Relaxed structures: Zr5FeZn4

In Zr5FeZn4, every Zr atom was replaced by Ti or Hf. Each began in the structure of Zr5FeZn4, and the atoms and the lattice relaxed within its symmetry.

Zr5FeZn4 (P4/mmm), spin-polarized, relaxed in PBEsol (VASP):
{"group": "P4/mmm", "cell": {"a": 3.253, "c": 16.436}, "sites": [["Fe", "1d", 0.5, 0.5, 0.5], ["Zn", "2h", 0.5, 0.5, 0.1019], ["Zn", "2h", 0.5, 0.5, 0.3057], ["Zr", "1a", 0, 0, 0], ["Zr", "2g", 0, 0, 0.2043], ["Zr", "2g", 0, 0, 0.4086]]}

Zr5FeZn4 (P4/mmm), spin-polarized, relaxed in LDA (our DFT code):
{"group": "P4/mmm", "cell": {"a": 3.218, "c": 16.256}, "sites": [["Fe", "1d", 0.5, 0.5, 0.5], ["Zn", "2h", 0.5, 0.5, 0.1019], ["Zn", "2h", 0.5, 0.5, 0.3058], ["Zr", "1a", 0, 0, 0], ["Zr", "2g", 0, 0, 0.2044], ["Zr", "2g", 0, 0, 0.4085]]}

Ti5FeZn4 (P4/mmm), spin-polarized, relaxed in LDA (our DFT code):
{"group": "P4/mmm", "cell": {"a": 2.938, "c": 16.122}, "sites": [["Fe", "1d", 0.5, 0.5, 0.5], ["Ti", "1a", 0, 0, 0], ["Ti", "2g", 0, 0, 0.207], ["Ti", "2g", 0, 0, 0.4126], ["Zn", "2h", 0.5, 0.5, 0.1035], ["Zn", "2h", 0.5, 0.5, 0.3092]]}

Ti5FeZn4 (P4/mmm), spin-polarized, relaxed in r2SCAN (our DFT code) (doubtful):
{"group": "P4/mmm", "cell": {"a": 2.998, "c": 16.735}, "sites": [["Fe", "1d", 0.5, 0.5, 0.5], ["Ti", "1a", 0, 0, 0], ["Ti", "2g", 0, 0, 0.2091], ["Ti", "2g", 0, 0, 0.4141], ["Zn", "2h", 0.5, 0.5, 0.1049], ["Zn", "2h", 0.5, 0.5, 0.3121]]}

Hf5FeZn4 (P4/mmm), spin-polarized, relaxed in LDA (our DFT code):
{"group": "P4/mmm", "cell": {"a": 3.173, "c": 16.161}, "sites": [["Fe", "1d", 0.5, 0.5, 0.5], ["Hf", "1a", 0, 0, 0], ["Hf", "2g", 0, 0, 0.204], ["Hf", "2g", 0, 0, 0.4086], ["Zn", "2h", 0.5, 0.5, 0.1017], ["Zn", "2h", 0.5, 0.5, 0.3052]]}

Hf5FeZn4 (P4/mmm), spin-polarized, relaxed in r2SCAN (our DFT code):
{"group": "P4/mmm", "cell": {"a": 3.25, "c": 16.4}, "sites": [["Fe", "1d", 0.5, 0.5, 0.5], ["Hf", "1a", 0, 0, 0], ["Hf", "2g", 0, 0, 0.203], ["Hf", "2g", 0, 0, 0.4079], ["Zn", "2h", 0.5, 0.5, 0.1012], ["Zn", "2h", 0.5, 0.5, 0.3044]]}

Ti5FeZn4 (P4/mmm), held on the lattice of Zr5FeZn4, spin-polarized, relaxed in PBEsol (VASP):
{"group": "P4/mmm", "cell": {"a": 3.253, "c": 16.435}, "sites": [["Fe", "1d", 0.5, 0.5, 0.5], ["Ti", "1a", 0, 0, 0], ["Ti", "2g", 0, 0, 0.2053], ["Ti", "2g", 0, 0, 0.4133], ["Zn", "2h", 0.5, 0.5, 0.1019], ["Zn", "2h", 0.5, 0.5, 0.3087]]}

Ti5FeZn4 (P4/mmm), held on the lattice of Zr5FeZn4, spin-polarized, relaxed in LDA (our DFT code):
{"group": "P4/mmm", "cell": {"a": 3.218, "c": 16.256}, "sites": [["Fe", "1d", 0.5, 0.5, 0.5], ["Ti", "1a", 0, 0, 0], ["Ti", "2g", 0, 0, 0.2064], ["Ti", "2g", 0, 0, 0.4135], ["Zn", "2h", 0.5, 0.5, 0.1024], ["Zn", "2h", 0.5, 0.5, 0.3097]]}

Ti5FeZn4 (P4/mmm), held on the lattice of Zr5FeZn4, spin-polarized, relaxed in r2SCAN (our DFT code) (doubtful):
{"group": "P4/mmm", "cell": {"a": 3.301, "c": 16.541}, "sites": [["Fe", "1d", 0.5, 0.5, 0.5], ["Ti", "1a", 0, 0, 0], ["Ti", "2g", 0, 0, 0.2028], ["Ti", "2g", 0, 0, 0.4123], ["Zn", "2h", 0.5, 0.5, 0.1014], ["Zn", "2h", 0.5, 0.5, 0.3093]]}
